Relaxed structures: WMoGe2Si2

In WMoGe2Si2, one Ge atom in 12 was replaced by Al, Ga or Sb. All runs used one cell of 36 atoms, in which the atoms and the lattice relaxed.

Al substituting for Ge in WMoGe2Si2 (Cmmm), 1 in 12, relaxed in r2SCAN:
{"group": "Imm2", "cell": {"a": 9.214, "b": 13.849, "c": 8.017}, "sites": [["Al", "2a", 0, 0, 0.8322], ["Ge", "2a", 0, 0, 0.1585], ["Ge", "2b", 0, 0.5, 0.3338], ["Ge", "2b", 0, 0.5, 0.6656], ["Ge", "4d", 0, 0.1642, 0.667], ["Ge", "4d", 0, 0.1665, 0.3342], ["Ge", "4d", 0, 0.3331, 0.834], ["Ge", "4d", 0, 0.3331, 0.1659], ["Mo", "4c", 0.2478, 0.5, 0.5017], ["Mo", "8e", 0.2499, 0.3332, 0.9996], ["Si", "4c", 0.2468, 0, 0.6614], ["Si", "4c", 0.2499, 0.5, 0.8389], ["Si", "8e", 0.2487, 0.1655, 0.8396], ["Si", "8e", 0.2498, 0.333, 0.6614], ["W", "2a", 0, 0, 0.4968], ["W", "2b", 0, 0.5, 0.0005], ["W", "4d", 0, 0.1683, 0.0018], ["W", "4d", 0, 0.3328, 0.5002]]}

Al substituting for Ge in WMoGe2Si2 (Cmmm), 1 in 12, relaxed in PBE:
{"group": "Imm2", "cell": {"a": 9.265, "b": 13.928, "c": 8.088}, "sites": [["Al", "2b", 0, 0.5, 0.1679], ["Ge", "2a", 0, 0, 0.3344], ["Ge", "2a", 0, 0, 0.6662], ["Ge", "2b", 0, 0.5, 0.8415], ["Ge", "4d", 0, 0.1669, 0.8341], ["Ge", "4d", 0, 0.1669, 0.1661], ["Ge", "4d", 0, 0.3335, 0.6658], ["Ge", "4d", 0, 0.3357, 0.333], ["Mo", "4c", 0.2479, 0, 0.4983], ["Mo", "8e", 0.2499, 0.1668, 0.0004], ["Si", "4c", 0.2469, 0.5, 0.3382], ["Si", "4c", 0.2499, 0, 0.1613], ["Si", "8e", 0.2488, 0.3343, 0.1606], ["Si", "8e", 0.2499, 0.167, 0.3385], ["W", "2a", 0, 0, 0.9995], ["W", "2b", 0, 0.5, 0.5029], ["W", "4d", 0, 0.1672, 0.4998], ["W", "4d", 0, 0.3318, 0.9983]]}

Ga substituting for Ge in WMoGe2Si2 (Cmmm), 1 in 12, relaxed in r2SCAN:
{"group": "Imm2", "cell": {"a": 9.215, "b": 13.854, "c": 8.019}, "sites": [["Ga", "2b", 0, 0.5, 0.1679], ["Ge", "2a", 0, 0, 0.3343], ["Ge", "2a", 0, 0, 0.666], ["Ge", "2b", 0, 0.5, 0.84], ["Ge", "4d", 0, 0.1667, 0.1659], ["Ge", "4d", 0, 0.1668, 0.8341], ["Ge", "4d", 0, 0.3335, 0.6658], ["Ge", "4d", 0, 0.3351, 0.3333], ["Mo", "4c", 0.2477, 0, 0.4983], ["Mo", "8e", 0.25, 0.3333, 0.5001], ["Si", "4c", 0.2476, 0.5, 0.3388], ["Si", "4c", 0.25, 0.5, 0.6611], ["Si", "8e", 0.249, 0.3342, 0.1603], ["Si", "8e", 0.2499, 0.1669, 0.3389], ["W", "2a", 0, 0, 0.9997], ["W", "2b", 0, 0.5, 0.5035], ["W", "4d", 0, 0.1671, 0.4999], ["W", "4d", 0, 0.3316, 0.9984]]}

Ga substituting for Ge in WMoGe2Si2 (Cmmm), 1 in 12, relaxed in PBE:
{"group": "Imm2", "cell": {"a": 9.267, "b": 13.933, "c": 8.092}, "sites": [["Ga", "2b", 0, 0.5, 0.1679], ["Ge", "2a", 0, 0, 0.3342], ["Ge", "2a", 0, 0, 0.6661], ["Ge", "2b", 0, 0.5, 0.8399], ["Ge", "4d", 0, 0.1667, 0.1659], ["Ge", "4d", 0, 0.1668, 0.834], ["Ge", "4d", 0, 0.3335, 0.6658], ["Ge", "4d", 0, 0.335, 0.3333], ["Mo", "4c", 0.2477, 0, 0.4982], ["Mo", "8e", 0.25, 0.3333, 0.5001], ["Si", "4c", 0.2478, 0.5, 0.3387], ["Si", "4c", 0.25, 0.5, 0.6613], ["Si", "8e", 0.2491, 0.3341, 0.1604], ["Si", "8e", 0.2499, 0.1669, 0.3388], ["W", "2a", 0, 0, 0.9998], ["W", "2b", 0, 0.5, 0.5035], ["W", "4d", 0, 0.1671, 0.4999], ["W", "4d", 0, 0.3316, 0.9984]]}

Sb substituting for Ge in WMoGe2Si2 (Cmmm), 1 in 12, relaxed in r2SCAN:
{"group": "Imm2", "cell": {"a": 9.27, "b": 13.947, "c": 8.042}, "sites": [["Ge", "2a", 0, 0, 0.3334], ["Ge", "2a", 0, 0, 0.6646], ["Ge", "2b", 0, 0.5, 0.8288], ["Ge", "4d", 0, 0.1659, 0.1646], ["Ge", "4d", 0, 0.166, 0.8341], ["Ge", "4d", 0, 0.3285, 0.3385], ["Ge", "4d", 0, 0.3327, 0.6655], ["Mo", "4c", 0.2475, 0, 0.4971], ["Mo", "8e", 0.2499, 0.1667, 0.9995], ["Sb", "2b", 0, 0.5, 0.1678], ["Si", "4c", 0.2436, 0, 0.8446], ["Si", "4c", 0.2499, 0, 0.1614], ["Si", "8e", 0.249, 0.1676, 0.6597], ["Si", "8e", 0.2498, 0.1668, 0.339], ["W", "2a", 0, 0, 0.0008], ["W", "2b", 0, 0.5, 0.5038], ["W", "4d", 0, 0.1658, 0.5002], ["W", "4d", 0, 0.3311, 0.9981]]}

Sb substituting for Ge in WMoGe2Si2 (Cmmm), 1 in 12, relaxed in PBE:
{"group": "Imm2", "cell": {"a": 9.313, "b": 14.015, "c": 8.132}, "sites": [["Ge", "2a", 0, 0, 0.1713], ["Ge", "2b", 0, 0.5, 0.3354], ["Ge", "2b", 0, 0.5, 0.6669], ["Ge", "4d", 0, 0.1673, 0.3343], ["Ge", "4d", 0, 0.1715, 0.6616], ["Ge", "4d", 0, 0.334, 0.1662], ["Ge", "4d", 0, 0.334, 0.8353], ["Mo", "4c", 0.2474, 0.5, 0.5032], ["Mo", "8e", 0.2499, 0.3333, 0.0005], ["Sb", "2a", 0, 0, 0.832], ["Si", "4c", 0.2436, 0.5, 0.1555], ["Si", "4c", 0.25, 0, 0.3382], ["Si", "8e", 0.2491, 0.3324, 0.3399], ["Si", "8e", 0.2499, 0.3332, 0.6614], ["W", "2a", 0, 0, 0.4963], ["W", "2b", 0, 0.5, 0.9992], ["W", "4d", 0, 0.169, 0.002], ["W", "4d", 0, 0.3343, 0.4997]]}
